Relaxed structures: Co2Pt2PdNi

The amount of Ru in Co2Pt2PdNi was varied, by putting it in place of one Co atom (next to 4 Co and 8 Pt) in cells of 24 and 12 atoms. In each cell the atoms and the lattice relaxed.

Ru substituting for Co (next to 4 Co and 8 Pt) in Co2Pt2PdNi (P4mm), 12.5% Ru, spin-polarized, relaxed in PBEsol (VASP):
{"group": "I4mm", "cell": {"a": 5.31, "c": 22.0}, "sites": [["Co", "2a", 0, 0, 0.4979], ["Co", "2a", 0, 0, 0.6676], ["Co", "2a", 0, 0, 0.9982], ["Co", "4b", 0, 0.5, 0.1677], ["Co", "4b", 0, 0.5, 0.4984], ["Ni", "2a", 0, 0, 0.3342], ["Ni", "2a", 0, 0, 0.8343], ["Ni", "4b", 0, 0.5, 0.3341], ["Pd", "8c", 0.2499, 0.2499, 0.4171], ["Pt", "8c", 0.2487, 0.2487, 0.7512], ["Pt", "8c", 0.2488, 0.2488, 0.5817], ["Ru", "2a", 0, 0, 0.1674]]}

Ru substituting for Co (next to 4 Co and 8 Pt) in Co2Pt2PdNi (P4mm), 25% Ru, spin-polarized, relaxed in PBEsol (VASP):
12
Lattice="-2.6601 2.6601 0 -2.6601 -2.6601 0 2.6601 0 11.0221" pbc="T T T"
Pt -1.33 -1.33 1.781
Pt -1.33 1.33 1.781
Co -2.66 0 3.7
Ru 0 0 3.693
Pt -1.33 -1.33 5.56
Pt -1.33 1.33 5.56
Ni -2.66 0 7.378
Ni 0 0 7.379
Pd -1.33 -1.33 9.192
Pd -1.33 1.33 9.192
Co -2.66 0 10.965
Co 0 0 10.974
